Relaxed structures: AgTl2I3

In AgTl2I3, one I atom in 18 (1-fold site) was replaced by Cl, Br or Te. All runs used one cell of 36 atoms, in which the atoms and the lattice relaxed.

AgTl2I3 (R-3), relaxed in r2SCAN:
{"group": "R-3", "cell": {"a": 10.62, "c": 19.961}, "sites": [["Ag", "3a", 0, 0, 0], ["Ag", "6c", 0, 0, 0.155], ["I", "3b", 0, 0, 0.5], ["I", "6c", 0, 0, 0.2948], ["I", "18f", 0.0003, 0.2437, 0.0896], ["Tl", "18f", 0.0345, 0.628, 0.0762]]}

AgTl2I3 (R-3), relaxed in PBEsol:
{"group": "R-3", "cell": {"a": 10.342, "c": 19.408}, "sites": [["Ag", "3a", 0, 0, 0], ["Ag", "6c", 0, 0, 0.1543], ["I", "3b", 0, 0, 0.5], ["I", "6c", 0, 0, 0.2958], ["I", "18f", 0.0023, 0.7551, 0.9108], ["Tl", "18f", 0.033, 0.6266, 0.076]]}

AgTl2I3 (R-3), relaxed in HSE06:
{"group": "R-3", "cell": {"a": 10.688, "c": 20.179}, "sites": [["Ag", "3a", 0, 0, 0], ["Ag", "6c", 0, 0, 0.1573], ["I", "3b", 0, 0, 0.5], ["I", "6c", 0, 0, 0.2952], ["I", "18f", 0.0002, 0.2407, 0.0898], ["Tl", "18f", 0.0348, 0.7369, 0.41]]}

AgTl2I3 (R-3), relaxed in HSEsol:
{"group": "R-3", "cell": {"a": 10.37, "c": 19.642}, "sites": [["Ag", "3a", 0, 0, 0], ["Ag", "6c", 0, 0, 0.1571], ["I", "3b", 0, 0, 0.5], ["I", "6c", 0, 0, 0.297], ["I", "18f", 0.0027, 0.757, 0.9103], ["Tl", "18f", 0.0337, 0.6285, 0.0759]]}

Cl substituting for I (1-fold site) in AgTl2I3 (R-3), 1 in 18, relaxed in r2SCAN:
36
Lattice="-5.2758 -9.1379 0 5.2758 -9.1379 0 0 6.0919 13.3001" pbc="T T T"
Ag 0 0 0.014
I 0 -6.092 0.745
Tl -1.765 -14.494 1.552
Tl 2.883 -12.557 1.552
Tl -1.118 -9.5 1.552
I 2.702 -9.134 1.785
I -3.985 -6.911 1.785
I 1.283 -2.231 1.785
Ag 0 0 3.117
I 0 -12.184 3.406
Ag 0 -6.092 3.539
I -1.279 -8.332 4.876
I 2.579 -6.08 4.876
I -1.3 -3.864 4.876
Tl 2.002 -9.728 5.141
Tl -4.15 -6.008 5.141
Tl 2.148 -2.54 5.141
Cl 0 0 5.647
Ag 0 -6.092 6.65
I 0 -12.184 7.429
Tl -2.262 -9.513 8.176
Tl 4.093 -6.34 8.176
Tl -1.831 -2.423 8.176
I 1.278 -8.324 8.447
I -2.572 -6.083 8.447
I 1.294 -3.869 8.447
Ag 0 -6.092 9.776
I 0 0 9.868
Ag 0 -12.184 10.212
I -1.293 -9.944 11.514
I 3.982 -5.286 11.514
I -2.689 -3.046 11.514
Tl 2.369 -8.773 11.772
Tl -3.506 -6.803 11.772
Tl 1.137 -2.7 11.772
I 0 -6.092 12.564

Cl substituting for I (1-fold site) in AgTl2I3 (R-3), 1 in 18, relaxed in PBEsol:
36
Lattice="-5.1411 -8.9046 0 5.1411 -8.9046 0 0 5.9364 12.9308" pbc="T T T"
Ag 0 0 0.015
I 0 -5.936 0.708
Tl -1.096 -9.233 1.501
Tl 3.402 -5.237 1.501
Tl -2.307 -3.339 1.501
I 2.604 -8.876 1.726
I -3.848 -6.722 1.726
I 1.243 -2.211 1.726
Ag 0 0 3.008
I 0 -11.873 3.31
Ag 0 -5.936 3.457
I -1.262 -8.136 4.748
I 2.535 -5.929 4.748
I -1.274 -3.744 4.748
Tl 1.94 -9.506 5.003
Tl -4.061 -5.832 5.003
Tl 2.121 -2.472 5.003
Cl 0 0 5.495
Ag 0 -5.936 6.472
I 0 -11.873 7.193
Tl -2.211 -9.276 7.948
Tl 3.997 -6.181 7.948
Tl -1.787 -2.352 7.948
I 1.239 -8.147 8.208
I -2.534 -5.904 8.208
I 1.295 -3.758 8.208
Ag 0 -5.936 9.486
I 0 0 9.608
Ag 0 -11.873 9.936
I -1.253 -9.66 11.203
I 3.852 -5.159 11.203
I -2.599 -2.989 11.203
Tl 2.293 -8.535 11.453
Tl -3.397 -6.623 11.453
Tl 1.104 -2.651 11.453
I 0 -5.936 12.232

Cl substituting for I (1-fold site) in AgTl2I3 (R-3), 1 in 18, relaxed in HSE06:
36
Lattice="-5.3202 -9.2149 0 5.3202 -9.2149 0 0 6.1432 13.4782" pbc="T T T"
Ag 0 0 0.008
I 0 -6.143 0.749
Tl -1.738 -14.598 1.602
Tl 2.871 -12.636 1.602
Tl -1.133 -9.625 1.602
I 2.728 -9.221 1.793
I -4.029 -6.967 1.793
I 1.301 -2.242 1.793
Ag 0 0 3.081
I 0 -12.286 3.473
Ag 0 -6.143 3.539
I -1.263 -8.371 4.942
I 2.561 -6.123 4.942
I -1.298 -3.936 4.942
Tl 2.037 -9.728 5.182
Tl -4.123 -6.115 5.182
Tl 2.086 -2.587 5.182
Cl 0 0 5.602
Ag 0 -6.143 6.741
I 0 -12.286 7.559
Tl -2.176 -9.559 8.339
Tl 4.046 -6.32 8.339
Tl -1.87 -2.551 8.339
I 1.265 -8.365 8.573
I -2.557 -6.128 8.573
I 1.291 -3.937 8.573
Ag 0 -6.143 9.962
I 0 0 9.976
Ag 0 -12.286 10.333
I -1.294 -10.061 11.687
I 4.04 -5.305 11.687
I -2.745 -3.064 11.687
Tl 1.15 -2.676 11.915
Tl -2.893 0.342 11.915
Tl 1.742 2.334 11.915
I 0 -6.143 12.745

Cl substituting for I (1-fold site) in AgTl2I3 (R-3), 1 in 18, relaxed in HSEsol:
36
Lattice="-5.1547 -8.9282 0 5.1547 -8.9282 0 0 5.9521 13.0804" pbc="T T T"
Ag 0 0 0.008
I 0 -5.952 0.694
Tl -1.118 -9.258 1.511
Tl 3.422 -5.267 1.511
Tl -2.304 -3.331 1.511
I 2.64 -8.897 1.763
I -3.87 -6.766 1.763
I 1.231 -2.194 1.763
Ag 0 0 3.135
I 0 -11.904 3.334
Ag 0 -5.952 3.444
I -1.264 -8.14 4.79
I 2.526 -5.953 4.79
I -1.263 -3.764 4.79
Tl 1.909 -9.531 5.068
Tl -4.054 -5.816 5.068
Tl 2.145 -2.51 5.068
Cl 0 0 5.623
Ag 0 -5.952 6.542
I 0 -11.904 7.25
Tl -2.24 -9.285 8.022
Tl 4.006 -6.225 8.022
Tl -1.767 -2.346 8.022
I 1.235 -8.15 8.31
I -2.521 -5.922 8.31
I 1.286 -3.784 8.31
Ag 0 -5.952 9.653
I 0 0 9.735
Ag 0 -11.904 9.994
I -1.243 -9.697 11.312
I 3.864 -5.156 11.312
I -2.621 -3.003 11.312
Tl 2.285 -8.58 11.589
Tl -3.419 -6.617 11.589
Tl 1.133 -2.659 11.589
I 0 -5.952 12.398

Br substituting for I (1-fold site) in AgTl2I3 (R-3), 1 in 18, relaxed in r2SCAN:
36
Lattice="-5.285 -9.1539 0 5.285 -9.1539 0 0 6.1026 13.2908" pbc="T T T"
I 0 -6.103 0.754
Tl -1.148 -9.489 1.529
Tl 3.507 -5.404 1.529
Tl -2.358 -3.415 1.529
I 2.723 -9.151 1.793
I -4.002 -6.937 1.793
I 1.279 -2.22 1.793
Ag 0 0 3.161
I 0 -12.205 3.363
Ag 0 -6.103 3.545
I -1.287 -8.343 4.863
I 2.584 -6.097 4.863
I -1.297 -3.868 4.863
Tl 1.884 -9.79 5.135
Tl -4.136 -5.89 5.135
Tl 2.252 -2.627 5.135
Br 0 0 5.813
Ag 0 -6.103 6.647
I 0 -12.205 7.409
Tl -2.338 -9.521 8.143
Tl 4.129 -6.418 8.143
Tl -1.792 -2.369 8.143
I 1.289 -8.333 8.435
I -2.576 -6.104 8.435
I 1.287 -3.871 8.435
Ag 0 -6.103 9.758
I 0 0 9.923
Ag 0 -12.205 10.194
I -1.293 -9.963 11.492
I 3.99 -5.292 11.492
I -2.697 -3.052 11.492
Tl 2.34 -8.798 11.77
Tl -3.505 -6.782 11.77
Tl 1.164 -2.728 11.77
I 0 -6.103 12.546
Ag 0 6.103 13.288

Br substituting for I (1-fold site) in AgTl2I3 (R-3), 1 in 18, relaxed in PBEsol:
36
Lattice="-5.15 -8.9201 0 5.15 -8.9201 0 0 5.9467 12.9237" pbc="T T T"
Ag 0 0 0.007
I 0 -5.947 0.717
Tl -1.115 -9.231 1.48
Tl 3.402 -5.27 1.48
Tl -2.287 -3.339 1.48
I 2.624 -8.894 1.733
I -3.864 -6.746 1.733
I 1.24 -2.201 1.733
Ag 0 0 3.042
I 0 -11.893 3.271
Ag 0 -5.947 3.464
I -1.278 -8.144 4.736
I 2.542 -5.954 4.736
I -1.264 -3.742 4.736
Tl 1.846 -9.549 4.999
Tl -4.043 -5.744 4.999
Tl 2.197 -2.546 4.999
Br 0 0 5.655
Ag 0 -5.947 6.463
I 0 -11.893 7.186
Tl -2.267 -9.288 7.919
Tl 4.027 -6.24 7.919
Tl -1.76 -2.313 7.919
I 1.247 -8.156 8.197
I -2.537 -5.922 8.197
I 1.29 -3.762 8.197
Ag 0 -5.947 9.471
I 0 0 9.652
Ag 0 -11.893 9.931
I -1.254 -9.677 11.183
I 3.858 -5.168 11.183
I -2.603 -2.995 11.183
Tl 2.274 -8.559 11.449
Tl -3.399 -6.61 11.449
Tl 1.125 -2.672 11.449
I 0 -5.947 12.216

Br substituting for I (1-fold site) in AgTl2I3 (R-3), 1 in 18, relaxed in HSE06:
36
Lattice="-5.3239 -9.2213 0 5.3239 -9.2213 0 0 6.1475 13.4417" pbc="T T T"
Ag 0 0 0.003
I 0 -6.148 0.749
Tl -1.754 -14.668 1.565
Tl 2.932 -12.628 1.565
Tl -1.178 -9.59 1.565
I 2.759 -9.222 1.806
I -4.042 -6.999 1.806
I 1.283 -2.221 1.806
Ag 0 0 3.18
I 0 -12.295 3.413
Ag 0 -6.147 3.534
I -1.272 -8.375 4.918
I 2.565 -6.135 4.918
I -1.293 -3.933 4.918
Tl 1.893 -9.81 5.177
Tl -4.118 -5.956 5.177
Tl 2.225 -2.677 5.177
Br 0 0 5.82
Ag 0 -6.148 6.722
I 0 -12.295 7.503
Tl -2.286 -9.553 8.269
Tl 4.092 -6.425 8.269
Tl -1.806 -2.465 8.269
I 1.276 -8.37 8.538
I -2.563 -6.141 8.538
I 1.287 -3.931 8.538
Ag 0 -6.147 9.916
I 0 0 10.011
Ag 0 -12.295 10.282
I -1.29 -10.066 11.634
I 4.038 -5.306 11.634
I -2.748 -3.071 11.634
Tl 1.19 -2.715 11.892
Tl -2.946 0.327 11.892
Tl 1.756 2.387 11.892
I 0 -6.148 12.698

Br substituting for I (1-fold site) in AgTl2I3 (R-3), 1 in 18, relaxed in HSEsol:
36
Lattice="-5.164 -8.9443 0 5.164 -8.9443 0 0 5.9629 13.0753" pbc="T T T"
Ag 0 0 0.001
I 0 -5.963 0.703
Tl -1.138 -9.258 1.493
Tl 3.423 -5.301 1.493
Tl -2.285 -3.329 1.493
I 2.652 -8.913 1.767
I -3.881 -6.784 1.767
I 1.229 -2.191 1.767
Ag 0 0 3.148
I 0 -11.926 3.301
Ag 0 -5.963 3.452
I -1.276 -8.15 4.782
I 2.532 -5.974 4.782
I -1.256 -3.764 4.782
Tl 1.826 -9.572 5.062
Tl -4.039 -5.739 5.062
Tl 2.213 -2.577 5.062
Br 0 0 5.76
Ag 0 -5.963 6.539
I 0 -11.926 7.245
Tl -2.285 -9.295 8.002
Tl 4.029 -6.276 8.002
Tl -1.743 -2.318 8.002
I 1.241 -8.163 8.301
I -2.526 -5.938 8.301
I 1.285 -3.788 8.301
Ag 0 -5.963 9.634
I 0 0 9.775
Ag 0 -11.926 9.99
I -1.245 -9.716 11.302
I 3.873 -5.164 11.302
I -2.628 -3.008 11.302
Tl 2.271 -8.602 11.588
Tl -3.421 -6.61 11.588
Tl 1.15 -2.677 11.588
I 0 -5.963 12.38

Te substituting for I (1-fold site) in AgTl2I3 (R-3), 1 in 18, spin-polarized, relaxed in r2SCAN:
36
Lattice="-5.2715 -9.1306 0 5.2715 -9.1306 0 0 6.087 13.3753" pbc="T T T"
I 0 -6.087 0.8
Tl -1.148 -9.456 1.528
Tl 3.492 -5.396 1.528
Tl -2.344 -3.408 1.528
I 2.733 -9.123 1.776
I -3.996 -6.936 1.776
I 1.263 -2.202 1.776
Ag 0 0 3.247
I 0 -12.174 3.36
Ag 0 -6.087 3.59
I -1.278 -8.336 4.906
I 2.586 -6.069 4.906
I -1.309 -3.856 4.906
Tl 1.892 -9.739 5.131
Tl -4.108 -5.9 5.131
Tl 2.216 -2.623 5.131
Te 0 0 5.93
Ag 0 -6.087 6.709
I 0 -12.174 7.427
Tl -2.382 -9.505 8.204
Tl 4.151 -6.441 8.204
Tl -1.769 -2.315 8.204
I 1.287 -8.313 8.484
I -2.572 -6.089 8.484
I 1.284 -3.859 8.484
Ag 0 -6.087 9.827
I 0 0 10.081
Ag 0 -12.174 10.209
I -1.277 -9.941 11.557
I 3.976 -5.266 11.557
I -2.699 -3.054 11.557
Tl 2.304 -8.779 11.848
Tl -3.483 -6.736 11.848
Tl 1.18 -2.746 11.848
I 0 -6.087 12.619
Ag 0 -12.174 13.339

Te substituting for I (1-fold site) in AgTl2I3 (R-3), 1 in 18, spin-polarized, relaxed in PBEsol:
36
Lattice="-5.134 -8.8923 0 5.134 -8.8923 0 0 5.9282 12.9879" pbc="T T T"
I 0 -5.928 0.757
Tl -1.106 -9.2 1.476
Tl 3.386 -5.25 1.476
Tl -2.28 -3.335 1.476
I 2.639 -8.866 1.719
I -3.864 -6.745 1.719
I 1.225 -2.173 1.719
Ag 0 0 3.14
I 0 -11.856 3.266
Ag 0 -5.928 3.503
I -1.272 -8.137 4.766
I 2.548 -5.925 4.766
I -1.277 -3.723 4.766
Tl 1.866 -9.479 4.991
Tl -4.009 -5.769 4.991
Tl 2.142 -2.536 4.991
Te 0 0 5.805
Ag 0 -5.928 6.504
I 0 -11.856 7.196
Tl -2.338 -9.26 7.948
Tl 4.054 -6.287 7.948
Tl -1.716 -2.238 7.948
I 1.244 -8.131 8.227
I -2.53 -5.904 8.227
I 1.286 -3.75 8.227
Ag 0 -5.928 9.525
I 0 0 9.803
Ag 0 -11.856 9.936
I -1.241 -9.648 11.229
I 3.843 -5.143 11.229
I -2.601 -2.993 11.229
Tl 2.231 -8.539 11.511
Tl -3.376 -6.555 11.511
Tl 1.145 -2.691 11.511
I 0 -5.928 12.274
Ag 0 -11.856 12.964

Te substituting for I (1-fold site) in AgTl2I3 (R-3), 1 in 18, spin-polarized, relaxed in HSE06:
36
Lattice="-5.2994 -9.1789 0 5.2994 -9.1789 0 0 6.1193 13.5158" pbc="T T T"
I 0 -6.119 0.801
Tl -1.184 -9.516 1.556
Tl 3.534 -5.446 1.556
Tl -2.349 -3.395 1.556
I 2.763 -9.171 1.803
I -4.024 -6.986 1.803
I 1.261 -2.201 1.803
Ag 0 0 3.28
I 0 -12.239 3.399
Ag 0 -6.119 3.584
I -1.273 -8.354 4.959
I 2.572 -6.105 4.959
I -1.298 -3.899 4.959
Tl 1.882 -9.765 5.176
Tl -4.098 -5.926 5.176
Tl 2.217 -2.667 5.176
Te 0 0 5.978
Ag 0 -6.119 6.784
I 0 -12.239 7.502
Tl -2.396 -9.53 8.301
Tl 4.152 -6.489 8.301
Tl -1.756 -2.339 8.301
I 1.289 -8.331 8.577
I -2.56 -6.129 8.577
I 1.271 -3.898 8.577
Ag 0 -6.119 9.968
I 0 0 10.184
Ag 0 -12.238 10.276
I -1.267 -10.017 11.679
I 4.009 -5.267 11.679
I -2.742 -3.074 11.679
Tl 2.3 -8.86 11.964
Tl -3.524 -6.741 11.964
Tl 1.224 -2.757 11.964
I 0 -6.119 12.757
Ag 0 -12.239 13.487

Te substituting for I (1-fold site) in AgTl2I3 (R-3), 1 in 18, spin-polarized, relaxed in HSEsol:
36
Lattice="-5.1455 -8.9123 0 5.1455 -8.9123 0 0 5.9415 13.1408" pbc="T T T"
I 0 -5.942 0.731
Tl -1.131 -9.222 1.494
Tl 3.407 -5.28 1.494
Tl -2.276 -3.322 1.494
I 2.643 -8.88 1.757
I -3.866 -6.761 1.757
I 1.223 -2.183 1.757
Ag 0 0 3.183
I 0 -11.883 3.305
Ag 0 -5.942 3.478
I -1.261 -8.136 4.817
I 2.531 -5.937 4.817
I -1.27 -3.752 4.817
Tl 1.848 -9.509 5.058
Tl -4.013 -5.758 5.058
Tl 2.165 -2.557 5.058
Te 0 0 5.858
Ag 0 -5.942 6.591
I 0 -11.883 7.253
Tl -2.333 -9.265 8.044
Tl 4.045 -6.3 8.044
Tl -1.712 -2.259 8.044
I 1.239 -8.137 8.338
I -2.521 -5.917 8.338
I 1.282 -3.771 8.338
Ag 0 -5.942 9.691
I 0 0 9.902
Ag 0 -11.883 9.995
I -1.232 -9.686 11.358
I 3.858 -5.136 11.358
I -2.627 -3.003 11.358
Tl 2.24 -8.572 11.652
Tl -3.398 -6.566 11.652
Tl 1.158 -2.687 11.652
I 0 -5.942 12.442
Ag 0 -11.883 13.119
